Relaxed structures: Sc4Pt3Ga

In Sc4Pt3Ga, one Ga atom in 4 was replaced by Si or In. All runs used one cell of 32 atoms, in which the atoms and the lattice relaxed.

Sc4Pt3Ga (R-3m), relaxed in HSE06:
{"group": "R-3m", "cell": {"a": 4.668, "c": 22.99}, "sites": [["Ga", "3b", 0, 0, 0.5], ["Pt", "3a", 0, 0, 0], ["Pt", "6c", 0, 0, 0.2425], ["Sc", "6c", 0, 0, 0.1216], ["Sc", "6c", 0, 0, 0.3727]]}

Si substituting for Ga in Sc4Pt3Ga (R-3m), 1 in 4, relaxed in r2SCAN:
{"group": "R-3m", "cell": {"a": 9.316, "c": 22.941}, "sites": [["Ga", "9e", 0, 0.5, 0], ["Pt", "3b", 0, 0, 0.5], ["Pt", "6c", 0, 0, 0.2577], ["Pt", "9d", 0, 0.5, 0.5], ["Pt", "18h", 0.0035, 0.5018, 0.2574], ["Sc", "6c", 0, 0, 0.1261], ["Sc", "6c", 0, 0, 0.3783], ["Sc", "18h", 0.0013, 0.5006, 0.8728], ["Sc", "18h", 0.0014, 0.5007, 0.622], ["Si", "3a", 0, 0, 0]]}

Si substituting for Ga in Sc4Pt3Ga (R-3m), 1 in 4, relaxed in PBEsol:
{"group": "R-3m", "cell": {"a": 9.248, "c": 22.741}, "sites": [["Ga", "9e", 0, 0.5, 0], ["Pt", "3b", 0, 0, 0.5], ["Pt", "6c", 0, 0, 0.2568], ["Pt", "9d", 0, 0.5, 0.5], ["Pt", "18h", 0.0026, 0.5013, 0.2568], ["Sc", "6c", 0, 0, 0.1262], ["Sc", "6c", 0, 0, 0.3781], ["Sc", "18h", 0.0011, 0.5005, 0.8727], ["Sc", "18h", 0.0014, 0.5007, 0.6221], ["Si", "3a", 0, 0, 0]]}

Si substituting for Ga in Sc4Pt3Ga (R-3m), 1 in 4, relaxed in HSE06:
{"group": "R-3m", "cell": {"a": 9.327, "c": 22.956}, "sites": [["Ga", "9d", 0, 0.5, 0.5], ["Pt", "3a", 0, 0, 0], ["Pt", "6c", 0, 0, 0.2422], ["Pt", "9e", 0, 0.5, 0], ["Pt", "18h", 0.0039, 0.502, 0.7574], ["Sc", "6c", 0, 0, 0.1217], ["Sc", "6c", 0, 0, 0.3741], ["Sc", "18h", 0.0015, 0.5008, 0.3727], ["Sc", "18h", 0.0017, 0.5008, 0.122], ["Si", "3b", 0, 0, 0.5]]}

In substituting for Ga in Sc4Pt3Ga (R-3m), 1 in 4, relaxed in r2SCAN:
{"group": "R-3m", "cell": {"a": 9.36, "c": 23.036}, "sites": [["Ga", "9e", 0, 0.5, 0], ["In", "3a", 0, 0, 0], ["Pt", "3b", 0, 0, 0.5], ["Pt", "6c", 0, 0, 0.2569], ["Pt", "9d", 0, 0.5, 0.5], ["Pt", "18h", 0.0007, 0.5004, 0.7418], ["Sc", "6c", 0, 0, 0.1302], ["Sc", "6c", 0, 0, 0.3784], ["Sc", "18h", 0.0028, 0.5014, 0.1273], ["Sc", "18h", 0.0058, 0.5029, 0.3795]]}

In substituting for Ga in Sc4Pt3Ga (R-3m), 1 in 4, relaxed in PBEsol:
{"group": "R-3m", "cell": {"a": 9.291, "c": 22.832}, "sites": [["Ga", "9e", 0, 0.5, 0], ["In", "3a", 0, 0, 0], ["Pt", "3b", 0, 0, 0.5], ["Pt", "6c", 0, 0, 0.2564], ["Pt", "9d", 0, 0.5, 0.5], ["Pt", "18h", 0.0007, 0.5003, 0.7426], ["Sc", "6c", 0, 0, 0.1301], ["Sc", "6c", 0, 0, 0.3783], ["Sc", "18h", 0.0026, 0.5013, 0.1274], ["Sc", "18h", 0.0057, 0.5029, 0.3793]]}

In substituting for Ga in Sc4Pt3Ga (R-3m), 1 in 4, relaxed in HSE06:
{"group": "R-3m", "cell": {"a": 9.369, "c": 23.067}, "sites": [["Ga", "9e", 0, 0.5, 0], ["In", "3a", 0, 0, 0], ["Pt", "3b", 0, 0, 0.5], ["Pt", "6c", 0, 0, 0.2571], ["Pt", "9d", 0, 0.5, 0.5], ["Pt", "18h", 0.0008, 0.5004, 0.7416], ["Sc", "6c", 0, 0, 0.1301], ["Sc", "6c", 0, 0, 0.3785], ["Sc", "18h", 0.0026, 0.5013, 0.1273], ["Sc", "18h", 0.0056, 0.5028, 0.3795]]}
